Relaxed structures: Ba2Pd4AuSb3

One point defect at a time was put into Ba2Pd4AuSb3: Pd vacancy (site 1 of 3); Pd vacancy (site 2 of 3); Sb vacancy (5-fold site). The perfect cell has 30 atoms. Its lattice was held, and the atoms relaxed.

Ba2Pd4AuSb3 (P-4m2), relaxed in PBEsol:
{"group": "P-4m2", "cell": {"a": 4.672, "c": 10.606}, "sites": [["Au", "1c", 0.5, 0.5, 0.5], ["Ba", "2g", 0, 0.5, 0.7452], ["Pd", "1a", 0, 0, 0], ["Pd", "1b", 0.5, 0.5, 0], ["Pd", "2g", 0, 0.5, 0.373], ["Sb", "1d", 0, 0, 0.5], ["Sb", "2g", 0, 0.5, 0.1244]]}

A neutral Pd vacancy (site 1 of 3) in Ba2Pd4AuSb3 (P-4m2), 30-atom cell, relaxed in PBEsol:
{"group": "C222", "cell": {"a": 6.607, "b": 19.82, "c": 10.606}, "sites": [["Au", "2c", 0, 0.5, 0.5], ["Au", "4h", 0, 0.1601, 0.5], ["Ba", "4k", 0.25, 0.25, 0.7382], ["Ba", "8l", 0.2471, 0.081, 0.2473], ["Pd", "2b", 0, 0.5, 0], ["Pd", "4g", 0, 0.1724, 0], ["Pd", "4g", 0, 0.3257, 0], ["Pd", "4k", 0.25, 0.25, 0.3877], ["Pd", "8l", 0.2479, 0.419, 0.6379], ["Sb", "2d", 0, 0, 0.5], ["Sb", "4h", 0, 0.3395, 0.5], ["Sb", "4k", 0.25, 0.25, 0.137], ["Sb", "8l", 0.2479, 0.4132, 0.8858]]}

A neutral Pd vacancy (site 1 of 3) in Ba2Pd4AuSb3 (P-4m2), 30-atom cell, relaxed in r2SCAN:
{"group": "C222", "cell": {"a": 6.722, "b": 20.167, "c": 10.614}, "sites": [["Au", "2c", 0, 0.5, 0.5], ["Au", "4h", 0, 0.1611, 0.5], ["Ba", "4k", 0.25, 0.25, 0.7397], ["Ba", "8l", 0.2452, 0.0809, 0.2462], ["Pd", "2b", 0, 0.5, 0], ["Pd", "4g", 0, 0.171, 0], ["Pd", "4g", 0, 0.3255, 0], ["Pd", "4k", 0.25, 0.25, 0.3884], ["Pd", "8l", 0.2472, 0.4185, 0.634], ["Sb", "2d", 0, 0, 0.5], ["Sb", "4h", 0, 0.3387, 0.5], ["Sb", "4k", 0.25, 0.25, 0.1345], ["Sb", "8l", 0.2441, 0.4126, 0.8844]]}

A neutral Pd vacancy (site 2 of 3) in Ba2Pd4AuSb3 (P-4m2), 30-atom cell, relaxed in PBEsol:
{"group": "C222", "cell": {"a": 6.607, "b": 19.82, "c": 10.606}, "sites": [["Au", "2c", 0, 0.5, 0.5], ["Au", "4h", 0, 0.1601, 0.5], ["Ba", "4k", 0.25, 0.25, 0.7387], ["Ba", "8l", 0.2483, 0.419, 0.2479], ["Pd", "2a", 0, 0, 0], ["Pd", "4g", 0, 0.1742, 0], ["Pd", "4g", 0, 0.3285, 0], ["Pd", "4k", 0.25, 0.25, 0.3862], ["Pd", "8l", 0.2473, 0.419, 0.6369], ["Sb", "2d", 0, 0, 0.5], ["Sb", "4h", 0, 0.3383, 0.5], ["Sb", "4k", 0.25, 0.25, 0.1358], ["Sb", "8l", 0.2475, 0.0868, 0.8855]]}

A neutral Pd vacancy (site 2 of 3) in Ba2Pd4AuSb3 (P-4m2), 30-atom cell, relaxed in r2SCAN:
{"group": "C222", "cell": {"a": 6.722, "b": 20.167, "c": 10.614}, "sites": [["Au", "2c", 0, 0.5, 0.5], ["Au", "4h", 0, 0.1616, 0.5], ["Ba", "4k", 0.25, 0.25, 0.7404], ["Ba", "8l", 0.2455, 0.4193, 0.2467], ["Pd", "2a", 0, 0, 0], ["Pd", "4g", 0, 0.174, 0], ["Pd", "4g", 0, 0.3298, 0], ["Pd", "4k", 0.25, 0.25, 0.3861], ["Pd", "8l", 0.2486, 0.4185, 0.6322], ["Sb", "2d", 0, 0, 0.5], ["Sb", "4h", 0, 0.3373, 0.5], ["Sb", "4k", 0.25, 0.25, 0.1325], ["Sb", "8l", 0.2436, 0.0873, 0.8836]]}

A neutral Sb vacancy (5-fold site) in Ba2Pd4AuSb3 (P-4m2), 30-atom cell, relaxed in PBEsol:
29
Lattice="4.6716 4.6716 0 -9.3433 4.6716 0 0 0 10.6064" pbc="T T T"
Pd -2.103 2.384 0.046
Pd -0.068 4.435 0.048
Pd -2.33 7.258 0.001
Pd -6.721 7.018 0.078
Pd -4.689 9.069 0.085
Sb 2.304 4.686 1.203
Sb -2.447 4.774 1.156
Sb -7.147 4.806 1.437
Ba -4.708 2.363 2.576
Ba -0.065 2.393 2.742
Ba -4.65 6.967 2.748
Pd -2.382 4.69 3.819
Pd 2.276 4.737 3.837
Pd -7.039 4.714 4.098
Au -2.617 2.374 5.271
Sb 4.573 4.58 5.286
Sb -0.043 4.863 5.263
Au -2.145 6.969 5.292
Au 2.441 2.463 5.363
Sb -4.642 4.533 5.355
Pd -0.095 2.38 6.097
Pd -4.515 6.913 6.585
Pd -0.03 6.975 7.007
Ba -7.083 4.772 7.909
Ba -2.236 4.516 7.975
Ba 2.313 4.646 7.992
Sb -4.535 6.891 9.2
Sb 0.075 6.918 9.566
Pd -4.916 4.673 10.602
